Trigonal ZnSnO3 from first principles

This crystal was modelled from CdSnO3 (R-3c) by replacing Cd by Zn.

HSE06: hybrid DFT (VASP), gave the structure
r2SCAN: meta-GGA DFT (VASP), relaxed for itself
PBEsol+U: plane-wave DFT (VASP; U = 7.5 eV on Zn d), relaxed for itself
MACE-MPA-0: machine-learned potential, relaxed for itself

Computing times, on virtual CPUs of a shared Intel Xeon server
Method | k-points | One run
HSE06 (VASP) | 3×3×3 | not given
r2SCAN (VASP) | 6×6×6 | not given
PBEsol+U (VASP) | 6×6×6 | not given
MN15-L (VASP) | 6×6×6 | not given
TASK (GPAW) | 6×6×6 | 3.9 min on 4 CPUs
DD-r2SCANH (VASP) | 3×3×3 | not given
HSE06+BSE (VASP) | 6×6×6 | not given
MACE-MPA-0 | n/a | under 1 s on 1 CPU
One run is the wall time to compute the 10-atom cell from scratch, at fixed geometry with those k-points, plus any analysis of its bands, orbitals and charges, which differs between methods. One run of DD-r2SCANH (VASP) leaves out the run for its permittivity. Semilocal runs correct the energies, forces and stresses of HSE06 (VASP) for a coarse k-mesh, and a single run's time leaves them out. The time of a method with +BSE in its name includes its semilocal bands and screening, but not the run whose gap it borrows.

A machine-learned potential finds that this structure, once disturbed, distorts and gains at least 16 meV per atom. Optical values are for the mean permittivity over polarisations, from direct transitions, broadened by 0.1 eV or more, and lack excitons, local fields and phonons. They have a k-mesh of their own (14×14×14), which can leave them a few per cent off. For HSE06 they come from its own bands, often on a coarser mesh. The onset of absorption is not the band gap. In tests on known crystals, it was typically 23% too low in PBEsol and 8% too low in r2SCAN, but 9% too high with the hybrid HSE06. In tests on transparent crystals, the index at 589 nm was typically 11% too high in PBEsol and 6% too high in r2SCAN, and 3 or 4% off with the hybrid HSE06. The HSE06 k-mesh is coarse, which can put its gap about 0.05 eV off.

data_ZnSnO3
_symmetry_space_group_name_H-M 'R-3c'
_symmetry_Int_Tables_number 167
_cell_length_a 5.309
_cell_length_b 5.309
_cell_length_c 14.066
_cell_angle_alpha 90
_cell_angle_beta 90
_cell_angle_gamma 120
loop_
_atom_site_label
_atom_site_fract_x
_atom_site_fract_y
_atom_site_fract_z
O1 0 0.3629 0.25
Zn1 0 0 0.25
Sn1 0 0 0

Zn has 3 O at 1.93 Å; Sn has 6 O at 2.06 Å.

Property | HSE06 | r2SCAN | PBEsol+U | MACE-MPA-0
Band gap (eV) | 3.15 | 2.00 | 1.72 | n/a
Formation energy (eV/atom) | −1.603 | −1.755 | n/a | −1.664
Volume per atom (Å³) | 11.45 | 11.47 | 11.21 | 11.90
Onset of strong absorption (10 per μm), in eV | 4.74 | 3.71 | n/a | n/a
Reflectance at 589 nm (%) | 10.0 | 13.3 | n/a | n/a
Refractive index at 589 nm | 1.92 | 2.15 | n/a | n/a

In HSE06 the gap is direct; the valence edge is mainly O p; the conduction edge is mainly Sn s and O s. Excitons were added by the Bethe-Salpeter equation (HSE06+BSE, in VASP), on r2SCAN bands moved rigidly to the gap of HSE06. The equation's k-mesh and limited bands can put its refractive index 5% off, or 10% near the absorption edge. HSE06's gap is often 1 to 3 eV too narrow in a wide-gap crystal, and about 1 eV in a thin film, which puts the excitons too low by as much, and an index up to 15% too high. In HSE06+BSE, the mean refractive index at 589 nm is 2.13.

A sample of this composition has been made, with a cell that fits R3c (quoted by Fan et al., 2014).

At 0 K, MACE-MPA-0 finds it unstable, with imaginary vibration at the zone centre (down to 65i cm⁻¹).